Relaxed structures: KCl2

In KCl2, a fraction x of the Cl atoms was replaced by I. Every composition used one cell of 12 atoms with 8 of these sites, and the atoms and the lattice relaxed.

K4ICl7 (P1), relaxed in r2SCAN:
12
Lattice="-0.012 -4.5037 4.6727 0.0059 -4.4991 -4.6686 9.8799 2.2573 1.0854" pbc="T T T"
K 2.814 -4.516 -2.967
Cl 0.935 -6.852 -1.82
Cl 0.994 -2.158 -1.745
K 6.783 -2.277 -0.696
Cl 3.517 -2.225 -0.568
Cl 3.541 -6.77 -0.535
I 6.254 -0.003 1.604
Cl 6.478 -4.487 1.655
K 3.337 -4.482 1.75
Cl 8.88 -0.063 2.882
Cl 9 -4.428 2.984
K 6.708 -2.211 3.993

KICl (P1), relaxed in PBEsol:
12
Lattice="-0.1683 -4.5237 4.5597 0.1689 -4.5239 -4.5598 11.4392 2.2596 0.7359" pbc="T T T"
K 3.223 -4.522 -2.88
Cl 1.198 -6.785 -1.858
Cl 1.197 -2.261 -1.858
K 7.748 -2.266 -0.871
I 4.394 -6.784 -0.533
I 4.394 -2.26 -0.533
Cl 7.715 -4.528 1.393
Cl 7.714 -0.004 1.393
K 3.055 -4.522 1.68
I 10.211 -4.526 2.397
I 10.211 -0.003 2.397
K 7.579 -2.266 3.689

KICl (P1), relaxed in r2SCAN:
12
Lattice="-0.0981 -4.5689 4.6259 0.0986 -4.5694 -4.6262 11.6217 2.2825 0.9296" pbc="T T T"
K 3.272 -4.568 -2.798
Cl 1.122 -6.853 -1.959
Cl 1.122 -2.284 -1.959
K 7.843 -2.289 -0.741
I 4.463 -6.852 -0.442
I 4.463 -2.283 -0.442
Cl 7.872 -4.573 1.552
Cl 7.872 -0.004 1.552
K 3.174 -4.568 1.828
I 10.392 -4.572 2.55
I 10.392 -0.002 2.55
K 7.745 -2.288 3.886

K2I3Cl (P-1), relaxed in r2SCAN:
{"group": "P-1", "cell": {"a": 7.022, "b": 7.04, "c": 11.456, "alpha": 93.86, "beta": 103.86, "gamma": 95.01}, "sites": [["Cl", "2i", 0.3212, 0.785, 0.0974], ["I", "2i", 0.1937, 0.035, 0.3608], ["I", "2i", 0.2897, 0.4931, 0.6323], ["I", "2i", 0.317, 0.6478, 0.8837], ["K", "2i", 0.1833, 0.5234, 0.2827], ["K", "2i", 0.3241, 0.0075, 0.6762]]}

KI2 (P-1), relaxed in PBEsol:
{"group": "P-1", "cell": {"a": 4.842, "b": 4.968, "c": 11.794, "alpha": 95.2, "beta": 101.84, "gamma": 90.01}, "sites": [["I", "2i", 0.314, 0.8096, 0.629], ["I", "2i", 0.4447, 0.6028, 0.8898], ["K", "2i", 0.1601, 0.6858, 0.3193]]}

KI2 (P-1), relaxed in r2SCAN:
{"group": "P-1", "cell": {"a": 4.888, "b": 5.047, "c": 12.048, "alpha": 96.21, "beta": 101.7, "gamma": 90.0}, "sites": [["I", "2i", 0.3156, 0.8051, 0.6314], ["I", "2i", 0.4464, 0.5991, 0.8928], ["K", "2i", 0.1619, 0.6877, 0.3236]]}
